Computed properties of TiSn3S7Te (R3m)

The starting structure is that of SnS2 (Fd-3m), with 1/4 of the Sn replaced by Ti and 1/8 of the S replaced by Te in one ordered arrangement.

How was it computed?
VASP relaxed the cell in PBE, with PBE PAW potentials (S, Ti_sv, Sn_d, Te), a 450 eV cutoff, Gaussian smearing of 0.02 eV. That geometry also served for GLLB-SC (GPAW). A copy was also relaxed with the machine-learned potential PET-MAD-S 1.6.

Computing times, on virtual CPUs of a shared server
Method | k-points | One run
PBE (VASP) | 4×4×4 | not given
GLLB-SC (GPAW) | 4×4×4 | 3.6 min on 2 CPUs
PET-MAD-S 1.6 | n/a | under 1 s on 1 CPU
One run is the wall time to compute the 12-atom cell from scratch, at fixed geometry with those k-points, plus any analysis of its bands, orbitals and charges, which differs between methods.

Spin-orbit coupling is left out of the properties listed below, though the crystal holds Te. The formation energy's elemental references include the S8 molecule.

Where are the atoms?
The crystal is trigonal (R3m). Its primitive cell in extended XYZ format, in Å:
12
Lattice="-3.8416 -2.2179 5.8296 3.8416 -2.2179 5.8296 0 4.4358 5.8296" pbc="T T T"
S 1.75 -1.01 9.56
S 0 2.02 9.56
S -1.75 -1.01 9.56
S -1.778 1.026 12.358
S 0 -2.053 12.358
S 1.778 1.026 12.358
S 0 0 15.32
Ti 0 0 11.012
Sn -1.954 1.128 8.047
Sn 0 -2.256 8.047
Sn 1.954 1.128 8.047
Te 0 0 6.195

What does the calculation predict?
Property | Method and value
Band gap (eV) | PBE gives 0.08, GLLB-SC gives 0.42
Formation energy (eV/atom) | PBE gives −0.502, PET-MAD-S 1.6 gives −0.696
Volume per atom (Å³) | PBE gives 24.83, PET-MAD-S 1.6 gives 24.14
Bulk modulus (GPa) | PET-MAD-S 1.6 gives 46
Harmonic-mean electron mass (m_e) | GLLB-SC gives 0.665
Harmonic-mean hole mass (m_e) | GLLB-SC gives 0.86

What is known of its stability?
At 0 K, PET-MAD-S 1.6 finds no imaginary vibration at the zone centre.